Relaxed structures: YCu6Ga6

In YCu6Ga6, one Ga atom in 12 (site 3 of 3) was replaced by Si, Zn or Hg. All runs used one cell of 26 atoms, in which the atoms and the lattice relaxed.

YCu6Ga6 (C2/m), relaxed in HSE06:
{"group": "C2/m", "cell": {"a": 9.944, "b": 8.705, "c": 5.142, "beta": 120.98}, "sites": [["Cu", "4e", 0.25, 0.25, 0], ["Cu", "4f", 0.25, 0.25, 0.5], ["Cu", "4i", 0.2317, 0, 0.7324], ["Ga", "4g", 0, 0.3487, 0], ["Ga", "4h", 0, 0.1978, 0.5], ["Ga", "4i", 0.1529, 0.5, 0.6527], ["Y", "2a", 0, 0, 0]]}

Si substituting for Ga (site 3 of 3) in YCu6Ga6 (C2/m), 1 in 12, relaxed in r2SCAN:
26
Lattice="-2.5587 4.1853 4.3241 2.5587 -4.1853 4.3241 7.6654 4.1787 -4.3241" pbc="T T T"
Cu 3.833 2.089 -2.155
Ga 7.615 4.186 -1.296
Y 0.012 0.002 0.005
Y 5.1 -0.006 0.005
Cu 2.541 1.911 0.006
Cu 7.673 1.963 -0.005
Ga 5.116 2.907 0.004
Ga 5.102 5.453 0.004
Ga 2.553 4.164 1.325
Si 2.556 -0.002 1.641
Ga 7.668 -0.005 1.66
Cu 1.286 -2.034 2.154
Cu 3.824 -2.033 2.17
Cu 1.288 2.029 2.17
Cu 3.826 2.031 2.154
Cu -1.28 2.093 2.169
Cu 6.385 2.093 2.154
Cu 3.834 6.268 2.154
Ga -0.003 4.184 2.612
Ga 5.109 4.18 2.649
Ga 5.162 -0.01 3.028
Ga 2.551 -1.268 4.329
Ga 2.561 1.264 4.329
Cu 5.105 2.213 4.319
Cu 0.012 2.271 4.33
Ga 0.001 0.018 5.649

Si substituting for Ga (site 3 of 3) in YCu6Ga6 (C2/m), 1 in 12, relaxed in PBEsol:
26
Lattice="-2.543 4.1659 4.3106 2.543 -4.1659 4.3106 7.6195 4.1602 -4.3106" pbc="T T T"
Cu 3.81 2.08 -2.148
Ga 7.576 4.167 -1.298
Y 0.013 0.003 0.006
Y 5.069 -0.005 0.006
Cu 2.527 1.908 0.004
Cu 7.627 1.958 -0.004
Ga 5.085 2.89 0.004
Ga 5.073 5.433 0.004
Ga 2.54 4.145 1.33
Si 2.541 -0.001 1.607
Ga 7.622 -0.004 1.629
Cu 1.277 -2.026 2.146
Cu 3.804 2.023 2.146
Cu 6.347 2.083 2.148
Cu 3.811 6.24 2.148
Cu 3.801 -2.025 2.161
Cu 1.28 2.022 2.161
Cu -1.272 2.083 2.162
Ga -0.002 4.164 2.63
Ga 5.079 4.162 2.669
Ga 5.124 -0.009 3.013
Ga 2.536 -1.265 4.314
Ga 2.545 1.262 4.314
Cu 5.074 2.199 4.307
Cu 0.011 2.256 4.315
Ga -0.001 0.018 5.641

Si substituting for Ga (site 3 of 3) in YCu6Ga6 (C2/m), 1 in 12, relaxed in HSE06:
26
Lattice="-2.5816 4.2293 4.3495 2.5816 -4.2293 4.3495 7.7349 4.2234 -4.3495" pbc="T T T"
Cu 3.867 2.114 -2.167
Cu 6.444 6.335 -2.167
Ga 7.69 4.229 -1.3
Y 0.021 0.001 0.006
Y 5.138 -0.004 0.006
Cu 2.566 1.914 0.005
Cu 7.741 1.966 -0.005
Ga 5.162 2.935 0.005
Ga 5.15 5.515 0.005
Ga 2.573 4.211 1.329
Si 2.579 -0.001 1.682
Ga 7.737 -0.004 1.692
Cu 1.298 -2.059 2.166
Cu 3.858 -2.055 2.182
Cu 1.3 2.052 2.182
Cu 3.86 2.056 2.166
Cu 6.443 2.114 2.167
Cu 3.869 6.336 2.167
Ga -0.002 4.228 2.601
Ga 5.156 4.225 2.643
Ga 5.203 -0.009 3.049
Cu 5.152 2.254 4.344
Ga 2.575 -1.286 4.35
Ga 2.584 1.283 4.35
Cu 0.011 2.312 4.355
Ga 0.003 0.016 5.679

Zn substituting for Ga (site 3 of 3) in YCu6Ga6 (C2/m), 1 in 12, relaxed in r2SCAN:
26
Lattice="-2.5315 4.2403 4.3226 2.5315 -4.2403 4.3226 7.5786 4.2308 -4.3226" pbc="T T T"
Cu 6.319 2.116 -2.157
Y 0.016 -0.001 0.007
Y 5.039 -0.004 0.007
Cu 2.524 1.965 0.002
Cu 7.575 1.966 0.004
Ga 5.046 2.94 -0.004
Ga 5.056 5.527 -0.004
Ga 2.526 4.237 1.304
Ga 7.577 4.229 1.304
Zn 2.528 -0.002 1.732
Ga 7.583 -0.007 1.703
Cu -1.261 2.117 2.157
Cu 1.262 2.13 2.152
Cu 3.787 2.128 2.159
Cu 6.315 2.11 2.166
Cu 6.315 6.339 2.159
Ga -0.004 4.238 2.63
Ga 5.051 4.233 2.635
Ga 0.045 0.002 3.008
Ga 5.01 -0.007 3.008
Ga 2.53 -1.296 4.308
Ga 2.525 1.292 4.308
Cu -0.001 2.27 4.325
Cu 5.058 2.26 4.327
Cu 1.261 2.106 6.475
Cu 3.784 2.118 6.479

Zn substituting for Ga (site 3 of 3) in YCu6Ga6 (C2/m), 1 in 12, relaxed in PBEsol:
26
Lattice="-2.5175 4.2218 4.306 2.5175 -4.2218 4.306 7.5349 4.2112 -4.306" pbc="T T T"
Cu 6.282 2.106 -2.148
Y 0.018 -0.001 0.007
Y 5.008 -0.004 0.007
Cu 2.51 1.956 0.003
Cu 7.532 1.958 0.004
Ga 5.018 2.922 -0.004
Ga 5.026 5.506 -0.004
Ga 2.511 4.219 1.306
Ga 7.533 4.209 1.306
Zn 2.513 -0.003 1.706
Ga 7.539 -0.008 1.67
Cu -1.254 2.108 2.149
Cu 1.255 2.12 2.144
Cu 3.765 2.118 2.151
Cu 6.279 2.099 2.158
Cu 6.278 6.309 2.151
Ga -0.004 4.219 2.64
Ga 5.022 4.214 2.65
Ga 0.042 0.002 2.988
Ga 4.984 -0.008 2.988
Ga 2.516 -1.297 4.291
Ga 2.511 1.292 4.291
Cu 5.029 2.248 4.31
Cu -0.001 2.261 4.309
Cu 1.254 2.096 6.45
Cu 3.763 2.109 6.455

Zn substituting for Ga (site 3 of 3) in YCu6Ga6 (C2/m), 1 in 12, relaxed in HSE06:
26
Lattice="-2.552 4.2884 4.3624 2.552 -4.2884 4.3624 7.6362 4.2765 -4.3624" pbc="T T T"
Cu 6.368 2.139 -2.177
Y 0.012 0.001 0.005
Y 5.083 -0.007 0.005
Cu 2.543 1.972 0.001
Cu 7.632 1.97 0.004
Ga 5.085 2.968 -0.005
Ga 5.093 5.591 -0.005
Ga 2.544 4.283 1.312
Ga 7.635 4.276 1.312
Ga 7.641 -0.009 1.735
Zn 2.547 -0.003 1.765
Cu 6.362 2.132 2.185
Cu 1.271 2.155 2.173
Cu 3.817 2.153 2.181
Cu 6.362 6.406 2.181
Ga -0.005 4.285 2.638
Ga 5.089 4.28 2.64
Ga 0.038 0.002 3.039
Ga 5.056 -0.008 3.039
Ga 2.551 -1.313 4.35
Ga 2.544 1.307 4.35
Cu 0 2.31 4.363
Cu 5.098 2.3 4.367
Cu 1.281 -2.146 6.537
Cu 1.271 2.127 6.536
Cu 3.813 2.14 6.537

Hg substituting for Ga (site 3 of 3) in YCu6Ga6 (C2/m), 1 in 12, relaxed in r2SCAN:
26
Lattice="-2.5502 4.2753 4.3488 2.5502 -4.2753 4.3488 7.637 4.2674 -4.3488" pbc="T T T"
Cu 6.365 2.132 -2.17
Ga 7.595 4.249 -1.323
Cu 7.627 1.984 0.008
Cu 2.549 2.1 -0.018
Ga 5.09 2.964 -0.007
Ga 5.09 5.574 -0.007
Ga 7.644 4.231 1.314
Ga 2.536 4.307 1.314
Hg 2.547 -0.002 1.654
Ga 7.64 -0.006 1.704
Cu 6.366 2.132 2.179
Cu 8.912 2.128 2.168
Cu 1.267 2.232 2.188
Cu 3.831 2.224 2.194
Cu 6.35 6.315 2.194
Ga 5.09 4.269 2.646
Ga -0.003 4.273 2.67
Ga 5.136 0.014 3.026
Cu -0.006 2.171 4.331
Y 2.57 4.273 4.34
Y 7.61 4.266 4.34
Ga 2.545 -1.308 4.364
Ga 2.548 1.304 4.364
Cu 5.103 2.279 4.357
Cu 1.277 2.039 6.537
Cu 3.819 2.135 6.517

Hg substituting for Ga (site 3 of 3) in YCu6Ga6 (C2/m), 1 in 12, relaxed in PBEsol:
26
Lattice="-2.5351 4.257 4.3293 2.5351 -4.257 4.3293 7.5899 4.2478 -4.3293" pbc="T T T"
Cu 6.325 2.123 -2.16
Ga 7.56 4.231 -1.326
Cu 7.58 1.973 0.008
Cu 2.534 2.086 -0.018
Ga 5.06 2.947 -0.006
Ga 5.058 5.553 -0.006
Ga 7.598 4.211 1.312
Ga 2.519 4.29 1.312
Hg 2.531 -0.002 1.644
Ga 7.594 -0.007 1.675
Cu 6.327 2.12 2.17
Cu 8.857 2.117 2.158
Cu 1.258 2.224 2.175
Cu 3.806 2.216 2.182
Cu 6.312 6.284 2.182
Ga -0.004 4.255 2.687
Ga 5.059 4.25 2.658
Ga 5.092 0.012 3.003
Ga 2.53 -1.311 4.339
Ga 2.533 1.306 4.339
Cu -0.006 2.167 4.312
Cu 5.073 2.27 4.337
Y 7.566 4.244 4.32
Y 2.552 4.257 4.32
Cu 1.269 2.028 6.505
Cu 3.795 2.126 6.487

Hg substituting for Ga (site 3 of 3) in YCu6Ga6 (C2/m), 1 in 12, relaxed in HSE06:
26
Lattice="-2.5699 4.3219 4.3863 2.5699 -4.3219 4.3863 7.6879 4.309 -4.3863" pbc="T T T"
Cu 6.409 2.153 -2.19
Ga 7.652 4.296 -1.33
Cu 7.677 1.986 0.008
Cu 2.565 2.092 -0.017
Ga 5.126 2.991 -0.009
Ga 5.121 5.634 -0.009
Ga 2.552 4.349 1.32
Ga 7.695 4.275 1.32
Hg 2.564 -0.003 1.695
Ga 7.693 -0.01 1.736
Cu 6.408 2.15 2.197
Cu 8.971 2.148 2.186
Cu 3.856 2.243 2.212
Cu 1.275 2.251 2.207
Cu 6.391 6.381 2.212
Ga -0.005 4.319 2.676
Ga 5.123 4.312 2.651
Ga 5.164 0.006 3.056
Ga 2.564 -1.324 4.4
Ga 2.565 1.317 4.4
Cu -0.006 2.223 4.37
Cu 5.139 2.317 4.395
Y 2.583 4.316 4.378
Y 7.664 4.308 4.378
Cu 1.284 2.065 6.593
Cu 3.845 2.155 6.572
